Orthorhombic NdFe4Co2Ge6 from first principles

The starting structure is that of DyFe6Ge6 (Cmcm), with Dy replaced by Nd, and the Fe on one of its sites replaced by Co.

Method
VASP relaxed the atoms and the lattice in PBE, with PBE PAW potentials (Fe_pv, Co, Ge_d, Nd_3), a 520 eV cutoff, Gaussian smearing of 0.1 eV and 4×4×5 k-points along the computed cell's own vectors. The spins are collinear and spin–orbit coupling is left out, so no moment has an orbital part. An atom's moment is the part within a sphere round it, so the atoms' moments needn't add up to the cell's. In a test, such moments on V to Ni lay typically 0.2 to 0.4 μB from measured ordered moments. In a test, a search of spin orders like the one below ended with antiparallel spins for three in four known antiferromagnets, and with parallel ones for seven in eight ferromagnets.

Computing times, on virtual CPUs of a shared Intel Xeon server
Method | k-points | Work | Runs | Total CPU time
PBE (VASP) | 4×4×5 | 1 cell of 26 atoms, relaxed | 6 | 13 h
A total includes any relaxation, mostly from another method's geometry, and further runs for band edges, spin states, other properties or references, whose cells and meshes can differ.

The 4f electrons of Nd are frozen in the core, as in Nd³⁺, so no computed moment includes theirs. By Hund's rules the free ion has 3.27 μB, from spin and orbit together, and a crystal's field can lower that. The PBE formation energy is against the pure elements, each relaxed by the same method, and has no fitted corrections. In a test on known compounds, such values lay typically 0.05 eV per atom from measured enthalpies, and over 0.18 in one case of ten. It doesn't show whether the crystal is stable against other compounds.

Structure
The crystal is orthorhombic (Cmcm). Its 26-atom cell in extended XYZ format, in Å:
26
Lattice="4.067 -8.8186 0 4.067 8.8186 0 0 0 5.1609" pbc="T T T"
Fe 2.034 -4.409 2.58
Fe 2.034 4.409 2.58
Fe 2.034 -4.409 0
Fe 2.034 4.409 0
Fe 6.101 2.244 3.871
Fe 6.101 -2.244 1.29
Fe 2.033 -2.244 1.29
Fe 2.033 2.244 3.871
Co 6.061 0 2.58
Co 6.061 0 0
Co 2.073 0 2.58
Co 2.073 0 0
Ge 4.067 -8.093 3.871
Ge 4.067 8.093 1.29
Ge 4.067 0.722 3.871
Ge 4.067 -0.722 1.29
Ge 4.067 -5.044 3.871
Ge 4.067 5.044 1.29
Ge 4.067 3.581 3.871
Ge 4.067 -3.581 1.29
Ge 5.306 2.115 1.29
Ge 5.306 -2.115 3.871
Ge 2.828 -2.115 3.871
Ge 2.828 2.115 1.29
Nd 4.067 -6.568 1.29
Nd 4.067 6.568 3.871

Spin moments in μB, without the 4f electrons of Nd, in the same order of atoms:
PBE: 2.00 −2.00 2.00 −2.00 1.86 −1.86 1.86 −1.86 0.00 0.00 0.00 0.00 0.00 0.00 0.00 0.00 0.00 0.00 0.00 0.00 −0.04 0.04 −0.04 0.04 0.00 0.00

Results
Net spin moment of the 26-atom cell, without the 4f electrons of Nd: PBE gives 0.00 μB
Formation energy: PBE gives −0.256 eV/atom
Volume: PBE gives 14.24 Å³ per atom

In PBE the state given has antiparallel spins that cancel, and no gap or one of under 0.1 eV. Its spins started with sizes of 3 μB on Fe. The crystal was first relaxed from a start with parallel spins, and two other patterns of signs were then tried at that geometry. The lower lay 31 meV per atom of Fe below the first state, so it was relaxed in its turn and is the one given. The first had parallel spins, with a net moment of 14.13 μB for this cell. An order that wasn't tried may lie lower. The relaxation kept the symmetry of the atoms and their starting spins. Any distortions of under 0.02 Å were then averaged out.